Orthorhombic SrCa2TeN4 from first principles

SrCa2TeN4 was built from SrCa2WN4 (Pmn21) by replacing W by Te.

How was it computed?
Structure relaxed by HSE06 in the program VASP. Also run on that structure: mBJ (VASP). Relaxed separately: r2SCAN (VASP) and the machine-learned potential PET-MAD-S 1.6.

Computing times, on virtual CPUs of a shared Intel Xeon server
Method | k-points | One run
HSE06 (VASP) | 2×2×3 | 5 min on 16 CPUs
r2SCAN (VASP) | 4×4×5 | 4.1 min on 4 CPUs
mBJ (VASP) | 4×4×5 | 9.1 min on 2 CPUs
TASK (VASP) | 4×4×5 | 27 min on 2 CPUs
r2SCANh (VASP) | 2×3×3 | 3.6 min on 16 CPUs
PET-MAD-S 1.6 | n/a | under 1 s on 1 CPU
One run is the wall time to compute the 16-atom cell from scratch, at fixed geometry with those k-points, plus any analysis of its bands, orbitals and charges, which differs between methods. Semilocal runs correct the energies, forces and stresses of HSE06 (VASP) for a coarse k-mesh, and a single run's time leaves them out.

Spin-orbit coupling is left out of the properties listed below, though the crystal holds Te. Optical values are for the mean permittivity over polarisations, from direct transitions, broadened by 0.1 eV or more, and lack excitons, local fields and phonons. They have a k-mesh of their own (6×6×8), which can leave them a few per cent off. For HSE06 they come from its own bands, often on a coarser mesh. The onset of absorption is not the band gap. In tests on known crystals, it was typically 23% too low in PBEsol and 8% too low in r2SCAN, but 9% too high with the hybrid HSE06. In tests on transparent crystals, the index at 589 nm was typically 11% too high in PBEsol and 6% too high in r2SCAN, and 3 or 4% off with the hybrid HSE06. The HSE06 k-mesh is coarse, which can put its gap about 0.1 eV off.

Where are the atoms?
Orthorhombic, Pmn21 (No. 31), with a = 7.834 Å, b = 6.467 Å, c = 5.781 Å
N 2a (0, 0.889, 0.459), 2a (0, 0.208, 0.863), 4b (0.205, 0.317, 0.422)
Ca 4b (0.255, 0.328, 0.014)
Sr 2a (0, 0.847, 0.005)
Te 2a (0, 0.183, 0.532)

Sr has 4 N at 2.47 to 2.64 Å; Ca has 4 N at 2.31 to 2.40 Å; Te has 4 N at 1.92 to 1.95 Å.

What does the calculation predict?
Property | HSE06 | r2SCAN | PET-MAD-S 1.6 | mBJ
Band gap (eV) | 2.96 | 2.14 | n/a | 3.53
Formation energy (eV/atom) | −0.470 | −0.628 | −0.601 | n/a
Volume per atom (Å³) | 18.30 | 18.38 | 18.31 | n/a
Onset of strong absorption (10 per μm), in eV | 4.30 | 3.48 | n/a | 4.51
Reflectance at 589 nm (%) | 13.1 | 16.2 | n/a | 12.1
Refractive index at 589 nm | 2.13 | 2.35 | n/a | 2.07

In HSE06 the gap is direct; the valence edge is mainly N p; the conduction edge is mainly N s and N p. Local-orbital vdW-DF2 in the program SIESTA disagrees on the volume per atom, giving 19.98 Å³.

What is known of its stability?
At 0 K, PET-MAD-S 1.6 finds no imaginary vibration in a supercell of 64 atoms.